Monoclinic Hf2W2N5 from first principles

The starting structure is that of Nb4N5 (I4/m), with Nb replaced by equal parts of Hf and W in one ordered arrangement.

Structure relaxed by LDA in the program VASP. Relaxed separately: the machine-learned potential PET-OMat-S.

Computing times, on virtual CPUs of a shared server
Method | k-points | One run
LDA (VASP) | 9×9×7 | 3.4 min on 6 CPUs
SCAN (VASP) | 9×9×7 | 5.8 min on 16 CPUs
PET-OMat-S | n/a | under 1 s on 1 CPU
One run is the wall time to compute the 9-atom cell from scratch, at fixed geometry with those k-points, plus any analysis of its bands, orbitals and charges, which differs between methods.

The density of states is a broadened average over interpolated bands, and can be 20% or more from the value at the Fermi level itself.

The crystal is monoclinic (C2/m). Its primitive cell in extended XYZ format, in Å:
9
Lattice="2.1158 0.101 -4.8907 -2.1158 0.101 -4.8907 0 4.6864 4.895" pbc="T T T"
N 0 0.101 -4.891
N 0 1.128 -2.069
N 0 1.829 0.995
N 0 3.06 -5.881
N 0 3.76 -2.818
Hf 0 3.829 1.905
Hf 0 1.059 -6.792
W 0 2.962 -0.816
W 0 1.926 -4.07

At 0 K, PET-OMat-S finds it unstable against strain.

Formation energy (eV/atom): LDA gives −1.389, PET-OMat-S gives −1.002
Volume per atom (Å³): LDA gives 11.01, PET-OMat-S gives 11.52
Density of states at E_F (states/eV per atom): LDA gives 0.21

It has no band gap in LDA, and the states at the Fermi level are mainly W d and N p.